Relaxed structures: Mn2FeCo3Ni6

Biaxial strain was applied to Mn2FeCo3Ni6 in the (001) plane. Positive strain is tensile. Indices refer to the conventional cell of the ordered crystal (Pmm2). On the tetragonal axes of the simpler crystal in which Co and Ni aren't told apart, (001) is of the type {001}. The atoms and the rest of the lattice relaxed, so that the only stress is the imposed one.

Mn2FeCo3Ni6 (Pmm2), -0.8% biaxial strain in the (001) plane, spin-polarized, relaxed in PBE:
{"group": "Pmm2", "cell": {"a": 3.518, "b": 3.521, "c": 10.799}, "sites": [["Co", "1c", 0.5, 0, 0.5023], ["Co", "1d", 0.5, 0.5, 0.0002], ["Co", "1d", 0.5, 0.5, 0.6668], ["Fe", "1a", 0, 0, 0.9997], ["Mn", "1a", 0, 0, 0.3346], ["Mn", "1a", 0, 0, 0.6656], ["Ni", "1b", 0, 0.5, 0.1646], ["Ni", "1b", 0, 0.5, 0.4996], ["Ni", "1b", 0, 0.5, 0.8348], ["Ni", "1c", 0.5, 0, 0.1644], ["Ni", "1c", 0.5, 0, 0.8346], ["Ni", "1d", 0.5, 0.5, 0.3329]]}

Mn2FeCo3Ni6 (Pmm2), +0.8% biaxial strain in the (001) plane, spin-polarized, relaxed in PBE:
{"group": "Pmm2", "cell": {"a": 3.575, "b": 3.578, "c": 10.615}, "sites": [["Co", "1c", 0.5, 0, 0.5021], ["Co", "1d", 0.5, 0.5, 0.0001], ["Co", "1d", 0.5, 0.5, 0.6665], ["Fe", "1a", 0, 0, 0.9999], ["Mn", "1a", 0, 0, 0.3348], ["Mn", "1a", 0, 0, 0.6656], ["Ni", "1b", 0, 0.5, 0.1644], ["Ni", "1b", 0, 0.5, 0.4996], ["Ni", "1b", 0, 0.5, 0.8349], ["Ni", "1c", 0.5, 0, 0.1641], ["Ni", "1c", 0.5, 0, 0.8351], ["Ni", "1d", 0.5, 0.5, 0.3329]]}

Mn2FeCo3Ni6 (Pmm2), +1.6% biaxial strain in the (001) plane, spin-polarized, relaxed in PBE:
{"group": "Pmm2", "cell": {"a": 3.603, "b": 3.606, "c": 10.52}, "sites": [["Co", "1c", 0.5, 0, 0.5021], ["Co", "1d", 0.5, 0.5, 0.0001], ["Co", "1d", 0.5, 0.5, 0.6662], ["Fe", "1a", 0, 0, 0], ["Mn", "1a", 0, 0, 0.3349], ["Mn", "1a", 0, 0, 0.6655], ["Ni", "1b", 0, 0.5, 0.1643], ["Ni", "1b", 0, 0.5, 0.4996], ["Ni", "1b", 0, 0.5, 0.8349], ["Ni", "1c", 0.5, 0, 0.164], ["Ni", "1c", 0.5, 0, 0.8353], ["Ni", "1d", 0.5, 0.5, 0.333]]}

Mn2FeCo3Ni6 (Pmm2), +1.6% biaxial strain in the (001) plane, other dimensions held, spin-polarized, relaxed in PBE:
{"group": "Pmm2", "cell": {"a": 3.603, "b": 3.606, "c": 10.707}, "sites": [["Co", "1c", 0.5, 0, 0.5021], ["Co", "1d", 0.5, 0.5, 0], ["Co", "1d", 0.5, 0.5, 0.6666], ["Fe", "1a", 0, 0, 0], ["Mn", "1a", 0, 0, 0.3341], ["Mn", "1a", 0, 0, 0.6664], ["Ni", "1b", 0, 0.5, 0.1639], ["Ni", "1b", 0, 0.5, 0.4996], ["Ni", "1b", 0, 0.5, 0.8354], ["Ni", "1c", 0.5, 0, 0.1635], ["Ni", "1c", 0.5, 0, 0.8358], ["Ni", "1d", 0.5, 0.5, 0.3327]]}
